Crystal record: Na4Ti3V2O12 (P-3)

The starting structure is that of Na4Ti5O12 (P-3), with the Ti on one of its sites replaced by V.

VASP relaxed the atoms and the lattice in PBE+U, with PBE PAW potentials (O, Na_pv, Ti_pv, V_pv), a 520 eV cutoff, Gaussian smearing of 0.05 eV, U = 3.25 eV on V d and 5×5×3 k-points along the computed cell's own vectors. r2SCAN was run once at that geometry, with no U, from the same starting spins. The spins are collinear and spin–orbit coupling is left out, so no moment has an orbital part. An atom's moment is the part within a sphere round it, so the atoms' moments needn't add up to the cell's. In a test, such moments on V to Ni lay typically 0.2 to 0.4 μB from measured ordered moments. In a test, a search of spin orders like the one below ended with antiparallel spins for three in four known antiferromagnets, and with parallel ones for seven in eight ferromagnets.

Computing times, on virtual CPUs of a shared server
Method | k-points | Work | Runs | Total CPU time
PBE+U (VASP) | 5×5×3 | 1 cell of 21 atoms, relaxed | 3 | 38 min
r2SCAN (VASP) | 5×5×3 | 1 cell of 21 atoms, fixed geometry | 1 | 45 min
A total includes any relaxation, mostly from another method's geometry, and further runs for band edges, spin states, other properties or references, whose cells and meshes can differ.

A machine-learned potential finds that the relaxed structure, once disturbed, distorts and gains about 19 meV per atom or more. The PBE+U formation energy is against the pure elements, each relaxed by the same method but with no U on V. It includes the fitted corrections of Wang et al. (2021) that the Materials Project uses: −0.687 eV for each O and −1.700 eV for each V. In a test on known compounds, such values lay typically 0.05 eV per atom from measured enthalpies, and over 0.18 in one case of ten. It doesn't show whether the crystal is stable against other compounds.

The crystal is trigonal, P-3 (No. 147), with a = 5.374 Å, c = 9.614 Å. These and the sites are of the conventional cell, and the computed one has 21 atoms.

Element | Site | Position | Spin moment in PBE+U (μB) | Spin moment in r2SCAN (μB)
O | 6g | 0.0165, 0.5842, 0.1198 | −0.03 | −0.03
O | 6g | 0.1002, 0.3317, 0.3785 | 0.00 | 0.00
Na | 2d | 2/3, 1/3, 0.3895 | 0.00 | 0.00
Na | 2c | 0, 0, 0.1855 | 0.00 | 0.00
Ti | 1b | 0, 0, 1/2 | 0.00 | 0.00
Ti | 2d | 1/3, 2/3, 0.2841 | 0.00 | 0.01
V | 2d | 2/3, 1/3, 0.0169 | 1.05 | 1.04

Net spin moment of the 21-atom cell: PBE+U gives 2.00 μB, r2SCAN gives 1.99 μB
Formation energy: PBE+U gives −2.810 eV/atom
Volume: PBE+U gives 11.45 Å³ per atom

In PBE+U the state given has parallel spins, and a gap at the computed k-points. Its spins started with sizes of 0.6 μB on Ti and 3 μB on V. The crystal was first relaxed from a start with parallel spins, and one other pattern of signs was then tried at that geometry. The first state is the one given. The other had antiparallel spins that cancel, and lay 14 meV per atom of V above it. An order that wasn't tried may lie lower. The relaxation kept the symmetry of the atoms and their starting spins. Any distortions of under 0.02 Å were then averaged out.